Orthorhombic VWIr2 from first principles

The starting structure is a calculated one from the Alexandria database (agm005612140).

The geometry is from r2SCAN (our DFT code, 500 eV cutoff) under symmetry constraints. Values from the hybrid HSE06 (our DFT code) follow a separate relaxation.

Computing times, on virtual CPUs of a shared AMD EPYC server
Method | k-points | One run
r2SCAN (our DFT code) | 8×8×13 | 35 s on 1 CPU
TPSS (VASP) | 8×8×13 | not given
rMS-RPBEl (VASP) | 8×8×13 | not given
HSE06 (our DFT code) | 7×7×11 | 27 s on 4 CPUs
HISS+SOC (our DFT code) | 7×7×11 | 1.8 min on 12 CPUs
PBEsol+DMFT (w2dynamics) | 16×10×10 | not given
One run is the wall time to compute the 4-atom cell from scratch, at fixed geometry with those k-points, plus any analysis of its bands, orbitals and charges, which differs between methods. DMFT's k-points and times are for primitive cells, which can have fewer atoms, and one run covers its bands and all the iterations of its loop.

The plasma energy is the unscreened one, from the bands' slopes on the Fermi surface, which was sampled on a fine grid of its own, and not on the k-mesh. It is not the plasmon's energy, which is shifted by transitions between bands. Among metals that have been measured, Drude fits to optical data mostly come within 10% of such values for simple and noble metals. They are up to about 40% lower for transition metals and their compounds, and lower still for strongly correlated ones. The mean over directions is a root mean square. Spin-orbit coupling can matter with Ir and W: in tests on metals with 5d elements, it lowered the plasma energy by 5% typically and 17% at most. The resistivity is only the part that phonons cause in a perfect, ordered crystal, by the Boltzmann equation with harmonic phonons and no thermal expansion. In tests, half of 74 compounds measured 1.1 to 2 times r2SCAN's value, or 1.2 to 2.1 times PBEsol's, in part from their defects. A quarter measured more, carbides often several times as much, and a few about a third less than was computed. Spin-orbit coupling is left out, and can matter with Ir or W: in tests with Ta, W, Re, Ir and Pt, leaving it out put the resistivity 4 to 36% low. The mean over directions is the inverse of the mean conductivity, and is near a polycrystal's value. HSE06 tends to make a metal's bands too wide and its moments too large, so a GGA is often nearer to measurement.

Property | Method and value
Formation energy (eV/atom) | r2SCAN gives −0.414, HSE06 gives −0.458
Volume per atom (Å³) | r2SCAN gives 14.33, HSE06 gives 14.16
Resistivity from phonons at 300 K (mean over directions), in μΩ cm | r2SCAN gives 15.5
Drude plasma energy (mean over directions), in eV | r2SCAN gives 6.94

It has no band gap in r2SCAN, and the states at the Fermi level are mainly V d and Ir d. It has none in HSE06 or HISS+SOC either. Dynamical mean-field theory (PBEsol+DMFT in w2dynamics; U = 4.9 eV and J = 0.64 eV on V d) describes the paramagnet at 600 K. Such results depend on U and J. The paramagnet is a Fermi liquid. It has a mass enhancement of 1.1 and no large unscreened d moment.

At 0 K, r2SCAN finds no imaginary vibration in a supercell of 180 atoms, though the machine-learned potential SevenNet-0 finds it unstable, with imaginary vibration at the zone centre (down to 54i cm⁻¹).

The crystal is orthorhombic, Cmmm (No. 65), with a = 5.491 Å, b = 7.594 Å, c = 2.748 Å. Its sites are V 2a (0, 0, 0); W 2b (0, 1/2, 0); Ir 4f (1/4, 1/4, 1/2).